Relaxed structures: Mn2Pt9Sn

One point defect at a time was put into Mn2Pt9Sn: Sn-on-Mn antisite; Pt vacancy (site 2 of 4); Pt vacancy (site 4 of 4). The perfect cell has 24 atoms. Its lattice was held, and the atoms relaxed.

A neutral Sn-on-Mn antisite in Mn2Pt9Sn (P4/mmm), 24-atom cell, spin-polarized, relaxed in r2SCAN:
{"group": "I4mm", "cell": {"a": 5.589, "c": 23.685}, "sites": [["Mn", "2a", 0, 0, 0.3323], ["Mn", "2a", 0, 0, 0.6688], ["Mn", "2a", 0, 0, 0.8322], ["Pt", "4b", 0, 0.5, 0.1679], ["Pt", "4b", 0, 0.5, 0.3326], ["Pt", "4b", 0, 0.5, 0.4995], ["Pt", "8c", 0.2474, 0.2474, 0.7518], ["Pt", "8c", 0.2479, 0.2479, 0.5851], ["Pt", "8c", 0.2497, 0.2497, 0.9131], ["Sn", "2a", 0, 0, 0.1696], ["Sn", "2a", 0, 0, 0.4981], ["Sn", "2a", 0, 0, 0.9989]]}

A neutral Sn-on-Mn antisite in Mn2Pt9Sn (P4/mmm), 24-atom cell, spin-polarized, relaxed in PBEsol:
{"group": "I4mm", "cell": {"a": 5.546, "c": 23.468}, "sites": [["Mn", "2a", 0, 0, 0.3322], ["Mn", "2a", 0, 0, 0.6691], ["Mn", "2a", 0, 0, 0.8321], ["Pt", "4b", 0, 0.5, 0.1685], ["Pt", "4b", 0, 0.5, 0.3324], ["Pt", "4b", 0, 0.5, 0.4991], ["Pt", "8c", 0.2468, 0.2468, 0.7522], ["Pt", "8c", 0.2471, 0.2471, 0.5855], ["Pt", "8c", 0.2496, 0.2496, 0.9123], ["Sn", "2a", 0, 0, 0.1696], ["Sn", "2a", 0, 0, 0.4979], ["Sn", "2a", 0, 0, 0.9993]]}

A neutral Pt vacancy (site 2 of 4) in Mn2Pt9Sn (P4/mmm), 24-atom cell, spin-polarized, relaxed in r2SCAN:
{"group": "Fmmm", "cell": {"a": 7.905, "b": 7.905, "c": 23.685}, "sites": [["Mn", "16n", 0.2415, 0, 0.0787], ["Pt", "4b", 0, 0, 0.5], ["Pt", "8c", 0, 0.25, 0.25], ["Pt", "8e", 0.25, 0.25, 0], ["Pt", "8i", 0, 0, 0.1611], ["Pt", "8i", 0, 0, 0.3356], ["Pt", "16j", 0.25, 0.25, 0.1615], ["Pt", "16m", 0, 0.2472, 0.4197], ["Sn", "8d", 0.25, 0, 0.25]]}

A neutral Pt vacancy (site 2 of 4) in Mn2Pt9Sn (P4/mmm), 24-atom cell, spin-polarized, relaxed in PBEsol:
{"group": "Fmmm", "cell": {"a": 7.843, "b": 7.843, "c": 23.468}, "sites": [["Mn", "16n", 0.2434, 0, 0.0788], ["Pt", "4b", 0, 0, 0.5], ["Pt", "8c", 0, 0.25, 0.25], ["Pt", "8e", 0.25, 0.25, 0], ["Pt", "8i", 0, 0, 0.1604], ["Pt", "8i", 0, 0, 0.3372], ["Pt", "16j", 0.25, 0.25, 0.1607], ["Pt", "16m", 0, 0.25, 0.0797], ["Sn", "8d", 0.25, 0, 0.25]]}

A neutral Pt vacancy (site 4 of 4) in Mn2Pt9Sn (P4/mmm), 24-atom cell, spin-polarized, relaxed in r2SCAN:
23
Lattice="-3.9523 3.9523 0 -3.9523 -3.9523 0 3.9523 0 11.8426" pbc="T T T"
Pt -5.878 1.976 0.008
Pt -2.027 1.976 0.008
Sn -3.952 -3.849 0.095
Sn -3.952 -0.103 0.095
Pt -5.928 0 2.047
Pt -1.976 0 2.047
Pt -3.952 1.976 2.072
Pt -1.988 -1.976 3.933
Pt -1.964 1.976 3.933
Mn -3.952 -0.038 3.956
Mn 0 0.038 3.956
Pt -3.952 -1.976 5.884
Pt 0 -1.976 5.937
Pt -5.928 0 5.888
Pt -1.976 0 5.888
Mn -3.952 -0.005 7.844
Mn 0 0.005 7.844
Pt -1.97 -1.976 7.859
Pt -1.982 1.976 7.859
Pt 0 1.976 9.744
Pt 0 -1.976 9.808
Pt -1.976 0 9.821
Pt 1.976 0 9.821

A neutral Pt vacancy (site 4 of 4) in Mn2Pt9Sn (P4/mmm), 24-atom cell, spin-polarized, relaxed in PBEsol:
23
Lattice="-3.9216 3.9216 0 -3.9216 -3.9216 0 3.9216 0 11.734" pbc="T T T"
Pt -5.8 1.961 0
Pt -2.043 1.961 0
Sn -3.922 -3.794 0.109
Sn -3.922 -0.127 0.109
Pt -5.882 0 2.046
Pt -1.961 0 2.046
Pt -3.922 1.961 2.088
Pt -1.995 -1.961 3.906
Mn -3.922 -0.028 3.93
Mn 0 0.028 3.93
Pt -1.926 1.961 3.906
Pt -3.922 -1.961 5.837
Pt -5.882 0 5.832
Pt -1.961 0 5.832
Pt 0 -1.961 5.871
Pt -1.951 -1.961 7.775
Mn -3.922 -0.004 7.769
Mn 0 0.004 7.769
Pt -1.97 1.961 7.775
Pt 0 1.961 9.631
Pt 0 -1.961 9.703
Pt -1.961 0 9.707
Pt 1.961 0 9.707
